Relaxed structures: Ga4B2P5Sb

In Ga4B2P5Sb, one Ga atom in 16 (site 2 of 4) was replaced by Zn or Hg. All runs used one cell of 48 atoms, in which the atoms and the lattice relaxed.

Ga4B2P5Sb (P3m1), relaxed in PBE:
{"group": "P3m1", "cell": {"a": 3.738, "c": 18.727}, "sites": [["B", "1a", 0, 0, 0.5182], ["B", "1c", "2/3", "1/3", 0.6539], ["Ga", "1a", 0, 0, 0.9836], ["Ga", "1b", "1/3", "2/3", 0.3676], ["Ga", "1b", "1/3", "2/3", 0.811], ["Ga", "1c", "2/3", "1/3", 0.155], ["P", "1a", 0, 0, 0.4128], ["P", "1a", 0, 0, 0.8578], ["P", "1b", "1/3", "2/3", 0.6845], ["P", "1c", "2/3", "1/3", 0.0306], ["P", "1c", "2/3", "1/3", 0.5494], ["Sb", "1b", "1/3", "2/3", 0.2256]]}

Zn substituting for Ga (site 2 of 4) in Ga4B2P5Sb (P3m1), 1 in 16, relaxed in PBE:
{"group": "P3m1", "cell": {"a": 7.456, "c": 18.793}, "sites": [["B", "1b", "1/3", "2/3", 0.4822], ["B", "1c", "2/3", "1/3", 0.3449], ["B", "3d", 0.1649, 0.3299, 0.3455], ["B", "3d", 0.3332, 0.1666, 0.4819], ["Ga", "1a", 0, 0, 0.6328], ["Ga", "1b", "1/3", "2/3", 0.018], ["Ga", "1c", "2/3", "1/3", 0.8464], ["Ga", "3d", 0.0002, 0.5001, 0.6327], ["Ga", "3d", 0.1668, 0.3336, 0.8474], ["Ga", "3d", 0.3355, 0.1677, 0.0187], ["Ga", "3d", 0.5027, 0.0055, 0.1859], ["P", "1a", 0, 0, 0.3145], ["P", "1b", "1/3", "2/3", 0.1429], ["P", "1b", "1/3", "2/3", 0.5871], ["P", "1c", "2/3", "1/3", 0.4493], ["P", "1c", "2/3", "1/3", 0.969], ["P", "3d", 0.1663, 0.3326, 0.9705], ["P", "3d", 0.167, 0.3339, 0.4495], ["P", "3d", 0.3274, 0.1637, 0.1423], ["P", "3d", 0.3334, 0.1667, 0.587], ["P", "3d", 0.5005, 0.001, 0.3135], ["Sb", "1a", 0, 0, 0.7748], ["Sb", "3d", 0.0007, 0.5003, 0.7744], ["Zn", "1a", 0, 0, 0.1901]]}

Hg substituting for Ga (site 2 of 4) in Ga4B2P5Sb (P3m1), 1 in 16, relaxed in PBE:
{"group": "P3m1", "cell": {"a": 7.486, "c": 18.873}, "sites": [["B", "1b", "1/3", "2/3", 0.484], ["B", "1c", "2/3", "1/3", 0.3461], ["B", "3d", 0.1654, 0.3308, 0.3481], ["B", "3d", 0.334, 0.167, 0.4832], ["Ga", "1a", 0, 0, 0.6334], ["Ga", "1b", "1/3", "2/3", 0.0173], ["Ga", "1c", "2/3", "1/3", 0.8423], ["Ga", "3d", 0.0005, 0.5003, 0.6331], ["Ga", "3d", 0.1671, 0.3342, 0.8463], ["Ga", "3d", 0.3384, 0.1692, 0.0149], ["Ga", "3d", 0.502, 0.004, 0.1864], ["Hg", "1a", 0, 0, 0.193], ["P", "1a", 0, 0, 0.3222], ["P", "1b", "1/3", "2/3", 0.1426], ["P", "1b", "1/3", "2/3", 0.5881], ["P", "1c", "2/3", "1/3", 0.4504], ["P", "1c", "2/3", "1/3", 0.9642], ["P", "3d", 0.1668, 0.3335, 0.9694], ["P", "3d", 0.168, 0.3359, 0.4515], ["P", "3d", 0.3336, 0.1668, 0.5879], ["P", "3d", 0.3433, 0.1717, 0.1378], ["P", "3d", 0.501, 0.0019, 0.3145], ["Sb", "1a", 0, 0, 0.7753], ["Sb", "3d", 0.0026, 0.5013, 0.7738]]}
